Computed properties of Ca4N4ClF (C2)

Ca4N4ClF was modelled from Ba2N2F (C2/c) by replacing 50% of the F by Cl in an ordered pattern, then replacing Ba by Ca.

We optimised the atoms and lattice with plane-wave r2SCAN in VASP, keeping the symmetry. For comparison we relaxed it with PBEsol (VASP) and the machine-learned potential SevenNet-l3i5.

Computing times, on virtual CPUs of a shared Intel Xeon server
Method | k-points | One run
r2SCAN (VASP) | 8×8×5 | not given
r2SCAN (GPAW) | 8×8×5 | 25 min on 8 CPUs
PBEsol (VASP) | 8×8×5 | not given
SCAN+rVV10 (VASP) | 8×8×5 | not given
SevenNet-l3i5 | n/a | under 1 s on 1 CPU
One run is the wall time to compute the 10-atom cell from scratch, at fixed geometry with those k-points, plus any analysis of its bands, orbitals and charges, which differs between methods.

The density of states is a broadened average over interpolated bands, and can be 20% or more from the value at the Fermi level itself.

The crystal is monoclinic (C2). Its primitive cell in POSCAR format:
Ca4N4ClF
1.0
6.6268 -1.9566 0.0759
6.6268 1.9566 0.0759
-1.6692 0 6.1312
N Cl F Ca
4 1 1 4
Direct
0.8304 0.6041 0.0222
0.1331 0.4254 0.9765
0.3959 0.1696 0.4778
0.5746 0.8669 0.5235
0.2448 0.7552 0.75
0.91 0.09 0.25
0.945 0.3472 0.64
0.0112 0.6978 0.3474
0.6528 0.055 0.86
0.3022 0.9888 0.1526

Method | Formation energy (eV/atom) | Volume per atom (Å³) | Density of states at E_F (states/eV per atom)
r2SCAN | −1.566 | 15.95 | 0.30
PBEsol | −1.489 | 15.55 | 0.34
SevenNet-l3i5 | −1.389 | 16.71 | n/a

It has no band gap in r2SCAN, and the states at the Fermi level are mainly N p.

At 0 K, SevenNet-l3i5 finds it unstable against strain.